Relaxed structures from a DFT study of interstitial Si in Pb2ZrTiO6 (R3m)

They can include metastable forms and reference structures, such as a clean host or a free molecule. Learned potentials proposed many of the starting structures, and made any amorphous part.

A periodic cell (O36Pb12SiTi6Zr6), relaxed in r2SCAN:
61
Lattice="5.7339 -6.621 -4.7477 -2.867 8.2762 -4.7477 5.7339 6.621 4.7477" pbc="T T T"
O 4.271 2.376 -7.602
Ti 2.753 1.598 -6.302
O 7.082 5.579 -5.366
O 4.27 0.798 -5.321
O 2.849 3.304 -5.292
O 4.307 5.774 -5.281
O 1.473 5.935 -5.162
O 5.777 -1.741 -5.14
Pb 5.207 3.022 -4.827
Pb 2.952 -1.659 -4.747
Zr 5.75 0.011 -3.902
Zr 2.849 4.969 -3.866
Zr 8.654 4.962 -3.835
O 1.497 8.59 -2.979
O 8.506 6.712 -2.883
O 3 -3.194 -2.8
O 4.304 -0.858 -2.798
O 1.595 -0.768 -2.825
O 0.184 1.767 -2.834
O 1.338 4.195 -2.79
O 7.098 4.173 -2.754
O 7.302 9.105 -2.838
O 4.155 9.218 -2.777
O 7.253 -0.628 -2.699
O 5.774 1.726 -2.691
O 4.336 4.063 -2.701
O 3.179 6.601 -2.695
Pb 5.793 6.379 -2.586
Pb 0.005 6.747 -2.555
Pb 5.711 -3.337 -2.512
Pb 8.521 1.728 -2.496
Pb 2.685 1.497 -2.434
Ti 8.481 -1.544 -1.566
Ti 5.736 3.294 -1.583
Ti 2.957 8.125 -1.604
Ti 2.844 -1.679 -1.474
Si 1.459 10.773 -1.504
Ti 0.032 3.285 -1.447
O 7.369 2.466 -0.602
O 5.675 5.129 -0.603
O 1.462 7.367 -0.579
O 2.587 9.946 -0.563
O 2.945 0.052 -0.549
O 10.164 2.402 -0.49
O 1.526 2.49 -0.541
O 7.164 7.486 -0.526
O 4.353 12.432 -0.468
O 8.724 -0.089 -0.417
O 4.308 7.699 -0.381
Pb 5.513 -0.04 -0.302
O 4.493 2.521 -0.275
Pb 2.77 4.887 -0.217
Pb 0.067 0.104 -0.061
Pb 5.769 9.852 -0.021
Zr 8.599 1.588 0.881
Zr 5.67 6.621 0.868
Zr 2.99 1.728 1.047
Pb 6 3.428 1.482
O 2.507 3.623 1.749
O 4.333 10.591 1.919
O 4.258 5.704 1.951

A periodic cell (O36Pb12SiTi6Zr6), relaxed in r2SCAN:
61
Lattice="5.7339 -6.621 -4.7477 -2.867 8.2762 -4.7477 5.7339 6.621 4.7477" pbc="T T T"
O 4.286 2.36 -7.627
Ti 2.896 1.688 -6.214
Ti 5.779 6.675 -5.514
O 2.95 3.385 -5.374
O 5.819 -1.674 -5.329
O 7.275 5.614 -5.26
O 1.355 5.664 -5.327
O 4.313 0.89 -5.229
O 4.163 5.861 -5.183
O 1.538 1.03 -5.045
Pb 2.944 -1.744 -4.767
Pb 5.737 3.235 -4.833
Zr 5.749 0 -3.936
Zr 2.829 4.971 -3.864
Zr 8.638 4.973 -3.788
O 2.518 6.894 -3.091
O 1.349 3.816 -2.957
O 4.389 3.833 -3.042
O 4.259 -0.906 -2.859
O 7.301 -0.86 -2.793
O 5.868 1.677 -2.848
O 4.247 8.995 -2.77
O 7.274 9.113 -2.81
O 1.516 9.268 -2.814
O 7.062 4.181 -2.743
O 8.477 6.715 -2.734
Pb 2.916 1.721 -2.618
Pb 5.971 6.652 -2.602
Pb 0.045 6.81 -2.565
Pb 8.758 1.676 -2.511
Pb 5.593 -3.347 -2.44
Ti 2.832 -1.662 -1.489
Ti 5.804 3.246 -1.505
Ti -0.01 3.324 -1.484
Ti 2.85 8.375 -1.511
Pb 3.116 5.157 -1.031
O 1.36 7.452 -0.656
O 8.72 0.247 -0.599
O 1.362 2.335 -0.581
O 4.234 2.424 -0.646
O 10.015 2.611 -0.477
O 4.073 7.34 -0.46
O 4.293 12.435 -0.496
O 2.962 -0.091 -0.445
O 7.134 2.525 -0.444
O 5.511 4.798 -0.439
O 2.913 9.893 -0.448
Pb 5.614 0.026 -0.136
Pb 0.076 0.145 -0.069
Pb 5.724 9.893 -0.058
Zr 5.781 6.609 0.73
Zr 2.882 1.683 0.783
Zr 8.559 1.645 0.928
Si 2.86 4.936 1.401
O 8.595 3.428 1.9
O 7.184 5.707 1.915
O 5.484 8.232 1.91
O 4.418 10.696 1.929
O 2.776 3.413 1.977
O 4.217 5.629 2.015
Pb 5.756 3.385 2.308

A periodic cell (O36Pb12SiTi6Zr6, charge +3, atomic moments summing to 0.8 μB), relaxed in r2SCAN:
61
Lattice="5.7339 -6.621 -4.7477 -2.867 8.2762 -4.7477 5.7339 6.621 4.7477" pbc="T T T"
O 4.273 2.319 -7.633
Ti 2.882 1.787 -6.288
O 4.356 0.841 -5.348
O 3.024 3.37 -5.272
O 7.122 5.669 -5.28
O 1.41 5.787 -5.279
O 5.761 -1.777 -5.129
O 4.305 6.065 -4.988
Pb 5.695 3.557 -4.857
Zr 5.713 0.072 -4.007
Si 4.319 7.448 -3.964
Zr 2.732 4.899 -3.91
Zr 8.631 5.022 -3.935
O 3.105 6.78 -2.973
O 4.269 8.864 -2.992
O 0.145 1.787 -2.885
O 7.268 -0.846 -2.84
O 5.822 1.684 -2.75
O 4.405 4.112 -2.822
O 7.129 4.092 -2.846
O 8.536 6.692 -2.8
O 7.295 9.171 -2.811
O 4.362 -0.83 -2.747
O 1.443 9.026 -2.73
Pb 5.535 -3.109 -2.573
Pb 2.565 1.68 -2.588
O 1.422 4.146 -2.647
Pb -0.087 6.904 -2.624
Pb 8.42 1.866 -2.541
Pb 6.18 6.484 -2.303
Ti 8.578 -1.609 -1.637
Ti 2.784 -1.656 -1.504
Ti -0.064 3.363 -1.528
Ti 5.671 3.375 -1.548
Ti 2.818 8.315 -1.53
Pb 5.266 0.279 -0.792
O 10.066 2.329 -0.575
O 7.234 2.55 -0.565
O 1.551 7.277 -0.603
O 2.99 9.906 -0.567
O 2.954 -0.001 -0.52
O 1.403 2.4 -0.537
O 4.385 2.459 -0.471
O 5.846 4.979 -0.513
O 4.359 7.535 -0.509
O 7.265 7.489 -0.502
O 4.293 12.474 -0.529
O 8.393 -0.133 -0.227
Pb 2.638 4.997 -0.232
Pb 5.535 9.786 -0.162
Pb -0.049 0.186 -0.107
Pb 8.514 5.12 -0.084
Zr 8.605 1.815 0.817
Zr 2.839 1.723 0.859
Zr 5.633 6.64 0.881
O 2.884 3.396 1.935
O 8.685 3.479 1.907
O 7.323 5.84 1.89
O 4.372 10.653 1.909
O 4.339 5.727 2.058
Pb 5.504 3.409 2.228

A periodic cell (O36Pb12SiTi6Zr6, charge +3, atomic moments summing to 0.7 μB), relaxed in r2SCAN:
61
Lattice="5.7339 -6.621 -4.7477 -2.867 8.2762 -4.7477 5.7339 6.621 4.7477" pbc="T T T"
O 4.152 2.52 -7.601
Ti 2.9 1.726 -6.273
O 2.728 3.347 -5.303
O 4.282 5.796 -5.263
O 5.848 -1.682 -5.196
O 4.256 0.904 -5.241
O 1.376 5.8 -5.242
O 7.087 5.78 -5.232
Pb 0.235 3.436 -4.89
Pb 6.006 3.395 -4.924
Pb 2.389 8.034 -4.667
Zr 5.63 0.005 -4.024
Zr 2.986 4.947 -3.863
Zr 8.656 5.094 -3.85
O 4.192 -0.912 -2.854
Pb 9.095 2.014 -2.902
O 7.153 8.981 -2.856
O 4.378 3.909 -2.831
O 1.401 4.043 -2.827
O 7.079 4.124 -2.828
O 8.546 6.758 -2.782
O 4.185 9.1 -2.753
O 2.822 6.629 -2.679
O 1.387 9.131 -2.662
O 7.16 -0.583 -2.627
O 5.94 1.56 -2.628
Pb 0.158 6.763 -2.518
Pb 5.948 6.789 -2.517
Pb 5.805 -3.217 -2.426
Pb 2.879 1.759 -2.432
Ti 8.689 -1.69 -1.56
Ti 2.834 -1.623 -1.537
Si 7.015 0.751 -1.541
Ti 0.067 3.368 -1.472
Ti 5.705 3.41 -1.542
Ti 2.957 8.348 -1.506
O 8.362 0.104 -0.655
O 7.139 2.249 -0.666
O 1.407 2.392 -0.562
O 4.263 12.404 -0.565
O 2.833 -0.021 -0.484
O 4.293 2.489 -0.508
O 10.083 2.506 -0.498
O 5.779 4.904 -0.474
O 1.413 7.435 -0.508
O 7.14 7.471 -0.542
O 4.216 7.433 -0.413
O 2.809 9.893 -0.379
Pb 2.91 5.252 -0.209
Pb 0.128 0.194 -0.124
Pb 8.597 5.002 -0.087
Zr 8.637 1.691 0.852
Zr 2.877 1.807 0.889
Zr 5.783 6.623 0.871
O 8.431 3.417 1.849
O 2.653 3.528 1.905
O 4.209 5.733 1.928
O 7.228 5.761 1.938
O 5.685 8.384 1.906
O 4.378 10.738 1.966
Pb 5.919 3.348 2.237

A periodic cell (O36Pb12SiTi6Zr6, charge +4), relaxed in HSE06:
61
Lattice="5.7339 -6.621 -4.7477 -2.867 8.2762 -4.7477 5.7339 6.621 4.7477" pbc="T T T"
O 4.189 2.44 -7.592
O 1.395 2.733 -7.38
Si 1.375 4.121 -6.414
Ti 2.952 1.595 -6.29
O 2.573 3.408 -5.419
O 1.37 5.524 -5.428
O 7.136 5.705 -5.322
O 4.327 5.798 -5.294
O 5.682 -1.694 -5.178
O 4.225 0.85 -5.236
Pb 3.085 -1.503 -4.838
Pb 5.844 3.484 -4.821
Zr 2.888 4.993 -3.886
Zr 8.593 5.108 -3.863
Zr 5.783 0.135 -3.838
O 4.264 4.001 -2.874
O 7.014 4.195 -2.858
O 2.701 6.706 -2.894
O 4.165 9.031 -2.881
Pb 6.302 -2.918 -2.791
O 7.22 -0.877 -2.802
O 4.202 -0.843 -2.848
O 5.696 1.797 -2.795
O 1.291 4.094 -2.806
O 8.414 6.841 -2.849
O 1.476 9.06 -2.782
O 3.053 -3.427 -2.629
Pb 3.058 1.847 -2.478
Pb 8.757 1.811 -2.509
Pb 0.24 6.706 -2.457
Pb 5.8 6.688 -2.406
Ti 8.699 -1.59 -1.461
Ti 2.806 -1.537 -1.524
Ti 5.762 3.364 -1.509
Ti 2.898 8.352 -1.473
Ti 0.066 3.376 -1.42
O 4.28 2.494 -0.55
O 5.58 4.991 -0.57
O 2.894 -0.079 -0.461
O 8.67 -0.048 -0.453
O 1.353 2.431 -0.484
O 10.02 2.458 -0.544
O 7.12 2.577 -0.497
O 7.184 7.393 -0.531
O 1.425 7.454 -0.546
O 4.255 7.456 -0.508
O 2.887 9.908 -0.457
O 4.263 12.46 -0.531
Pb 0.103 0.225 -0.108
Pb 3.077 5.099 -0.126
Pb 5.738 0.014 -0.023
Pb 5.452 9.822 0.234
Zr 8.481 1.645 0.705
Zr 2.937 1.655 0.883
Zr 5.823 6.594 0.864
O 2.793 3.416 1.875
O 7.242 5.58 1.905
O 4.256 5.703 1.917
O 5.594 8.34 1.901
O 4.261 10.68 1.945
Pb 5.773 3.402 2.331

A periodic cell (O36Pb12SiTi6Zr6, charge +2), relaxed in HSE06:
61
Lattice="5.7339 -6.621 -4.7477 -2.867 8.2762 -4.7477 5.7339 6.621 4.7477" pbc="T T T"
O 4.261 2.408 -7.622
Ti 2.873 1.686 -6.218
Ti 5.735 6.597 -5.74
O 5.84 -1.734 -5.305
O 4.333 0.851 -5.283
O 2.853 3.293 -5.315
O 1.431 5.77 -5.335
O 4.33 5.68 -5.163
O 7.16 5.752 -5.101
Pb 2.872 -1.615 -4.729
Pb 5.75 3.292 -4.75
Zr 5.742 -0.004 -3.919
Zr 2.818 4.982 -3.887
Zr 8.659 5.001 -3.792
O 2.857 6.926 -3.124
O 1.292 3.86 -2.995
O 4.391 3.906 -2.966
O 4.261 -0.879 -2.881
O 5.868 1.678 -2.879
O 7.138 4.056 -2.811
O 8.59 6.722 -2.78
O 1.445 9.128 -2.821
O 7.272 9.119 -2.809
O 4.162 9.266 -2.767
O 7.307 -0.939 -2.726
Pb 2.882 1.74 -2.528
Pb 8.602 1.897 -2.477
Pb -0.042 6.915 -2.526
Pb 5.542 -3.363 -2.446
Pb 5.88 6.64 -2.382
Pb 3.021 11.502 -2.387
Ti 2.89 8.36 -1.555
Ti 2.856 -1.635 -1.46
Ti -0.015 3.311 -1.494
Ti 5.754 3.303 -1.501
Pb 2.791 5.215 -1.13
O 1.486 7.321 -0.66
O 1.423 2.398 -0.606
O 4.302 2.469 -0.587
O 5.666 4.947 -0.606
O 4.232 7.339 -0.641
O 2.905 -0.043 -0.49
O 10.066 2.435 -0.507
O 7.167 2.516 -0.52
O 7.155 7.446 -0.506
O 2.848 9.886 -0.488
O 4.333 12.386 -0.523
O 8.524 -0.07 -0.256
Pb 5.69 0.062 -0.132
Pb 0.034 0.145 -0.017
Pb 5.726 9.853 -0.031
Zr 2.886 1.696 0.802
Zr 8.592 1.696 0.905
Zr 5.72 6.586 0.879
Si 2.858 4.965 1.288
O 8.632 3.45 1.902
O 7.211 5.715 1.902
O 5.593 8.26 1.874
O 2.861 3.47 1.957
O 4.138 5.676 2.04
O 4.335 10.608 1.96

A periodic cell (O36Pb12SiTi6Zr6, charge +1, net moment 1 μB), relaxed in HSE06:
61
Lattice="5.7339 -6.621 -4.7477 -2.867 8.2762 -4.7477 5.7339 6.621 4.7477" pbc="T T T"
O 4.27 2.415 -7.536
O 1.485 2.701 -7.266
Si 1.287 4.104 -6.386
Ti 3.031 1.613 -6.238
O 4.386 0.675 -5.345
O 4.325 5.827 -5.304
O 7.15 5.765 -5.275
O 5.798 -1.691 -5.208
O 1.629 0.77 -5.039
O 3.19 3.034 -4.998
O 1.3 6.285 -5.031
Pb 5.676 3.489 -4.838
Pb 2.866 8.156 -4.819
Zr 2.698 4.922 -4.138
Zr 8.591 5.16 -3.853
Zr 5.69 0.073 -3.842
Pb 6.257 -3.007 -2.865
O 5.82 1.798 -2.859
O 7.181 4.062 -2.854
O 4.423 4.192 -2.859
O 2.965 6.618 -2.904
O 1.483 8.901 -2.899
O 4.168 -0.79 -2.818
O 7.276 -0.845 -2.845
O 1.373 3.998 -2.831
O 4.245 9.019 -2.832
Pb 2.695 1.862 -2.7
O 8.505 6.747 -2.728
O 3.06 -3.371 -2.601
O 0.174 1.524 -2.556
Pb 8.347 1.996 -2.6
Pb 5.4 6.533 -2.598
Pb 0.128 6.73 -2.514
Ti 8.693 -1.585 -1.494
Ti 2.815 -1.447 -1.462
Ti 5.609 3.387 -1.528
Ti 2.85 8.34 -1.549
Ti -0.023 3.392 -1.422
O 2.585 0.15 -0.625
O 5.768 4.977 -0.582
O 4.249 7.316 -0.559
O 1.497 7.359 -0.576
O 4.335 2.534 -0.51
O 10.084 2.48 -0.453
O 7.188 2.55 -0.522
O 2.906 9.846 -0.516
O 4.269 12.466 -0.532
O 8.664 -0.044 -0.448
O 1.351 2.546 -0.353
Pb 0.1 0.351 -0.266
Pb 2.86 5.249 -0.218
Pb 8.521 5.194 -0.191
Pb 5.369 9.694 0.181
Zr 8.495 1.643 0.697
Zr 2.937 1.707 0.837
Zr 5.75 6.616 0.848
O 7.176 5.495 1.84
O 4.288 5.625 1.921
O 2.848 3.337 2
O 4.333 10.736 1.987
Pb 5.773 3.518 2.305

A periodic cell (O36Pb12SiTi6Zr6), relaxed in HSE06:
61
Lattice="5.7339 -6.621 -4.7477 -2.867 8.2762 -4.7477 5.7339 6.621 4.7477" pbc="T T T"
O 4.259 2.482 -7.492
O 1.442 2.717 -7.245
Si 1.204 4.124 -6.335
Ti 3.031 1.617 -6.233
O 4.411 0.703 -5.355
O 5.797 -1.67 -5.265
O 4.316 5.822 -5.321
O 7.145 5.777 -5.27
O 1.248 6.26 -5.065
O 1.643 0.762 -5.05
O 3.199 3.004 -4.95
Pb 5.658 3.45 -4.816
Pb 2.837 8.154 -4.811
Zr 2.658 4.892 -4.182
Zr 8.619 5.148 -3.865
Zr 5.695 0.06 -3.844
O 2.931 6.62 -2.981
O 7.295 -0.818 -2.854
O 5.834 1.806 -2.878
O 4.449 4.211 -2.85
O 1.484 8.915 -2.891
O 4.24 9.006 -2.851
Pb 6.2 -3.044 -2.816
O 4.167 -0.747 -2.815
O 1.376 3.941 -2.837
O 7.205 4.067 -2.846
O 8.555 6.735 -2.718
O 3.05 -3.33 -2.626
Pb 2.727 1.83 -2.648
Pb 8.362 2.006 -2.602
Pb 5.357 6.494 -2.643
Pb 0.121 6.696 -2.484
O 0.307 1.38 -2.339
Ti 2.853 8.335 -1.562
Ti 8.683 -1.598 -1.495
Ti 2.78 -1.428 -1.472
Ti 5.628 3.402 -1.507
Ti 0.014 3.372 -1.421
O 4.195 7.2 -0.658
O 2.588 0.178 -0.606
O 5.802 4.972 -0.564
O 1.49 7.364 -0.595
O 4.207 12.565 -0.57
O 8.656 -0.039 -0.455
O 4.345 2.548 -0.495
O 7.199 2.547 -0.519
O 10.087 2.486 -0.468
O 2.967 9.811 -0.493
Pb 0.092 0.315 -0.285
O 1.388 2.618 -0.314
Pb 2.849 5.212 -0.184
Pb 8.458 5.195 -0.193
Pb 5.415 9.606 0.169
Zr 8.515 1.634 0.706
Zr 5.72 6.731 0.835
Zr 2.923 1.725 0.863
O 7.183 5.52 1.796
O 4.3 5.656 1.914
O 4.365 10.727 1.928
O 2.877 3.365 2.01
Pb 5.759 3.609 2.244

A periodic cell (O36Pb12SiTi6Zr6, charge +3, net moment 1 μB), relaxed in HSE06:
61
Lattice="5.7339 -6.621 -4.7477 -2.867 8.2762 -4.7477 5.7339 6.621 4.7477" pbc="T T T"
O 4.21 2.423 -7.586
O 1.414 2.733 -7.388
Ti 2.959 1.614 -6.297
Si 1.274 4.062 -6.304
O 2.624 3.419 -5.425
O 1.403 5.56 -5.432
O 7.147 5.736 -5.311
O 4.353 5.825 -5.267
O 5.682 -1.695 -5.153
O 4.216 0.839 -5.239
Pb 3.156 -1.583 -4.895
Pb 5.862 3.5 -4.826
Zr 2.889 4.989 -3.899
Zr 5.79 0.128 -3.841
Zr 8.614 5.126 -3.842
O 4.265 4.013 -2.869
O 7.01 4.195 -2.868
O 2.689 6.707 -2.913
O 4.175 9.026 -2.88
Pb 6.256 -2.941 -2.837
O 7.234 -0.862 -2.802
O 4.211 -0.831 -2.847
O 5.686 1.802 -2.808
O 1.306 4.108 -2.78
O 8.403 6.838 -2.828
O 1.477 9.038 -2.829
O 3.07 -3.408 -2.642
Pb 3.083 1.834 -2.492
Pb 8.805 1.798 -2.507
Pb 0.192 6.688 -2.488
Pb 5.807 6.698 -2.394
Ti 8.68 -1.596 -1.455
Ti 2.831 -1.543 -1.531
Ti 0.104 3.396 -1.483
Ti 5.773 3.372 -1.513
Ti 2.838 8.319 -1.515
O 4.285 2.497 -0.554
O 5.601 4.991 -0.568
O 1.394 7.446 -0.572
O 2.895 -0.072 -0.48
O 8.694 -0.021 -0.477
O 10.021 2.472 -0.53
O 7.129 2.576 -0.509
O 4.222 7.444 -0.523
O 7.143 7.448 -0.521
O 2.814 9.907 -0.512
O 4.29 12.416 -0.518
O 1.352 2.468 -0.434
Pb 0.057 0.302 -0.17
Pb 3.107 5.107 -0.113
Pb 5.734 0.017 -0.042
Pb 5.275 9.698 0.12
Zr 8.49 1.656 0.717
Zr 2.923 1.668 0.875
Zr 5.864 6.596 0.898
O 2.817 3.403 1.908
O 7.245 5.56 1.923
O 4.264 5.701 1.899
O 5.695 8.257 2.06
O 4.241 10.791 2.074
Pb 5.759 3.411 2.347

A periodic cell (O36Pb12SiTi6Zr6, charge +4), relaxed in DD-RSH-CAM:
61
Lattice="5.7339 -6.621 -4.7477 -2.867 8.2762 -4.7477 5.7339 6.621 4.7477" pbc="T T T"
O 4.186 2.438 -7.592
O 1.394 2.74 -7.386
Si 1.366 4.117 -6.422
Ti 2.944 1.591 -6.287
O 2.562 3.409 -5.436
O 1.364 5.514 -5.442
O 7.14 5.72 -5.318
O 4.329 5.799 -5.306
O 5.678 -1.695 -5.194
O 4.217 0.853 -5.238
Pb 3.102 -1.49 -4.825
Pb 5.847 3.49 -4.794
Zr 2.877 4.981 -3.884
Zr 8.589 5.112 -3.855
Zr 5.782 0.14 -3.834
O 4.204 -0.846 -2.853
O 4.269 4.005 -2.884
O 7.015 4.186 -2.86
O 2.697 6.698 -2.906
O 4.159 9.024 -2.889
Pb 6.318 -2.911 -2.768
O 7.222 -0.885 -2.815
O 5.693 1.8 -2.799
O 1.288 4.083 -2.806
O 8.43 6.838 -2.84
O 1.481 9.049 -2.801
O 3.054 -3.433 -2.633
Pb 8.773 1.823 -2.501
Pb 3.06 1.859 -2.458
Pb 0.248 6.704 -2.437
Pb 5.796 6.685 -2.378
Ti 8.701 -1.583 -1.454
Ti 2.803 -1.541 -1.522
Ti 5.763 3.356 -1.503
Ti 2.892 8.353 -1.473
Ti 0.06 3.373 -1.418
O 4.275 2.499 -0.554
O 10.014 2.462 -0.557
O 5.587 4.989 -0.576
O 1.422 7.458 -0.551
O 2.885 -0.078 -0.475
O 8.664 -0.035 -0.469
O 1.344 2.436 -0.483
O 7.12 2.567 -0.506
O 7.178 7.39 -0.535
O 4.253 7.455 -0.527
O 2.887 9.913 -0.484
O 4.258 12.465 -0.537
Pb 0.123 0.237 -0.088
Pb 3.094 5.106 -0.109
Pb 5.735 0.006 0.001
Pb 5.461 9.821 0.239
Zr 8.476 1.643 0.71
Zr 2.933 1.653 0.889
Zr 5.823 6.587 0.873
O 2.792 3.414 1.878
O 7.25 5.589 1.908
O 4.251 5.699 1.913
O 5.595 8.335 1.89
O 4.262 10.673 1.926
Pb 5.777 3.405 2.36

A periodic cell (O36Pb12SiTi6Zr6, charge +2), relaxed in DD-RSH-CAM:
61
Lattice="5.7339 -6.621 -4.7477 -2.867 8.2762 -4.7477 5.7339 6.621 4.7477" pbc="T T T"
O 4.264 2.404 -7.628
Ti 2.872 1.677 -6.22
Ti 5.739 6.603 -5.728
O 5.844 -1.734 -5.322
O 4.333 0.851 -5.287
O 2.855 3.284 -5.323
O 1.427 5.776 -5.342
O 4.33 5.699 -5.156
O 7.159 5.755 -5.093
Pb 5.765 -6.468 -4.744
Pb 2.876 -1.627 -4.709
Pb 5.748 3.297 -4.729
Zr 5.745 -0.009 -3.919
Zr 2.824 4.978 -3.897
Zr 8.653 5 -3.787
O 2.851 6.92 -3.118
O 1.29 3.869 -2.992
O 4.399 3.919 -2.963
O 4.258 -0.879 -2.891
O 5.853 1.676 -2.891
O 7.141 4.039 -2.814
O 8.597 6.722 -2.784
O 1.445 9.121 -2.843
O 7.281 9.122 -2.81
O 4.161 9.252 -2.782
O 7.317 -0.943 -2.729
Pb 2.882 1.754 -2.488
Pb 8.601 1.907 -2.462
Pb -0.047 6.917 -2.501
Pb 5.544 -3.366 -2.426
Pb 5.871 6.639 -2.353
Pb 3.023 11.495 -2.367
Ti 2.888 8.363 -1.563
Ti 2.852 -1.638 -1.459
Ti -0.016 3.313 -1.495
Ti 5.752 3.301 -1.499
Pb 2.779 5.227 -1.126
O 1.489 7.322 -0.676
O 4.225 7.337 -0.66
O 1.42 2.404 -0.612
O 4.301 2.472 -0.595
O 5.671 4.942 -0.616
O 2.9 -0.042 -0.505
O 10.059 2.442 -0.52
O 7.168 2.513 -0.532
O 7.158 7.444 -0.513
O 2.852 9.892 -0.516
O 4.33 12.394 -0.528
O 8.541 -0.066 -0.256
Pb 5.691 0.057 -0.109
Pb 5.724 9.854 -0.004
Zr 2.884 1.7 0.796
Zr 8.593 1.695 0.908
Zr 5.717 6.579 0.878
Si 2.858 4.962 1.296
O 8.627 3.447 1.905
O 2.861 3.474 1.949
O 7.215 5.72 1.892
O 5.606 8.255 1.859
O 4.336 10.598 1.949
O 4.132 5.666 2.036

A periodic cell (O36Pb12SiTi6Zr6, charge +1, net moment 1 μB), relaxed in DD-RSH-CAM:
61
Lattice="5.7339 -6.621 -4.7477 -2.867 8.2762 -4.7477 5.7339 6.621 4.7477" pbc="T T T"
O 4.263 2.432 -7.53
O 1.487 2.705 -7.264
Si 1.274 4.1 -6.401
Ti 3.026 1.612 -6.224
O 4.393 0.688 -5.34
O 4.331 5.815 -5.326
O 7.161 5.775 -5.282
O 5.788 -1.687 -5.221
O 1.637 0.744 -5.053
O 3.181 3.025 -4.996
O 1.301 6.276 -5.049
Pb 2.796 -1.408 -4.911
Pb 5.664 3.491 -4.812
Pb 2.846 8.143 -4.811
Zr 2.679 4.91 -4.145
Zr 5.685 0.076 -3.83
Zr 8.596 5.173 -3.845
O 7.272 -0.855 -2.854
O 5.823 1.804 -2.864
O 7.187 4.064 -2.861
O 4.44 4.186 -2.855
O 2.974 6.62 -2.938
O 1.493 8.902 -2.893
O 4.242 9.009 -2.851
Pb 6.27 -3.005 -2.839
O 4.158 -0.784 -2.824
O 1.367 3.987 -2.832
Pb 2.675 1.894 -2.665
O 8.547 6.752 -2.729
O 3.059 -3.383 -2.611
O 0.181 1.525 -2.563
Pb 8.341 2.02 -2.598
Pb 5.379 6.519 -2.582
Pb 0.124 6.735 -2.484
Ti 2.855 8.344 -1.554
Ti 8.703 -1.581 -1.49
Ti 2.817 -1.446 -1.455
Ti 5.612 3.375 -1.507
Ti -0.031 3.396 -1.408
O 2.587 0.142 -0.614
O 5.762 4.964 -0.579
O 4.242 7.295 -0.583
O 1.502 7.357 -0.591
O 8.65 -0.047 -0.456
O 4.326 2.532 -0.518
O 7.194 2.538 -0.535
O 10.08 2.473 -0.469
O 2.92 9.836 -0.536
O 4.267 12.47 -0.547
O 1.351 2.532 -0.371
Pb 0.115 0.373 -0.258
Pb 2.86 5.266 -0.184
Pb 5.364 9.692 0.184
Zr 8.486 1.629 0.684
Zr 2.946 1.705 0.851
Zr 5.75 6.615 0.853
O 7.186 5.514 1.844
O 4.277 5.637 1.917
O 2.847 3.352 1.984
O 4.342 10.721 1.97
Pb 5.779 3.532 2.329

A periodic cell (O36Pb12SiTi6Zr6), relaxed in DD-RSH-CAM:
61
Lattice="5.7339 -6.621 -4.7477 -2.867 8.2762 -4.7477 5.7339 6.621 4.7477" pbc="T T T"
O 4.258 2.494 -7.483
O 1.444 2.723 -7.246
Si 1.202 4.124 -6.355
Ti 3.032 1.619 -6.222
O 5.793 -1.663 -5.277
O 4.417 0.716 -5.346
O 4.321 5.816 -5.337
O 7.153 5.788 -5.28
O 1.651 0.745 -5.059
O 1.249 6.263 -5.073
O 3.192 2.999 -4.951
Pb 5.645 3.451 -4.787
Pb 2.825 8.145 -4.801
Zr 2.639 4.885 -4.188
Zr 8.622 5.165 -3.859
Zr 5.692 0.061 -3.828
O 2.939 6.616 -3.003
O 7.292 -0.829 -2.864
O 5.838 1.809 -2.881
O 7.213 4.066 -2.858
O 1.494 8.915 -2.89
O 4.238 8.996 -2.869
Pb 6.206 -3.044 -2.79
O 4.161 -0.748 -2.819
O 1.362 3.932 -2.844
O 4.464 4.201 -2.846
O 8.586 6.738 -2.715
O 3.05 -3.339 -2.632
Pb 2.71 1.857 -2.614
Pb 8.362 2.024 -2.6
Pb 5.339 6.48 -2.629
Pb 0.114 6.698 -2.454
O 0.31 1.381 -2.346
Ti 2.854 8.337 -1.565
Ti 8.688 -1.596 -1.495
Ti 2.788 -1.427 -1.464
Ti 5.632 3.389 -1.49
Ti 0.009 3.38 -1.41
O 4.193 7.192 -0.676
O 2.588 0.175 -0.604
O 5.804 4.962 -0.565
O 1.493 7.362 -0.608
O 4.21 12.566 -0.581
O 8.648 -0.042 -0.464
O 4.343 2.548 -0.498
O 7.205 2.541 -0.532
O 10.087 2.479 -0.485
O 2.975 9.801 -0.51
Pb 0.102 0.337 -0.292
O 1.384 2.601 -0.329
Pb 2.848 5.226 -0.155
Pb 8.463 5.208 -0.175
Pb 5.392 9.6 0.172
Zr 8.508 1.622 0.697
Zr 5.719 6.73 0.833
Zr 2.93 1.721 0.877
O 7.194 5.533 1.801
O 4.295 5.661 1.91
O 4.364 10.712 1.917
O 2.873 3.375 1.997
Pb 5.763 3.622 2.269
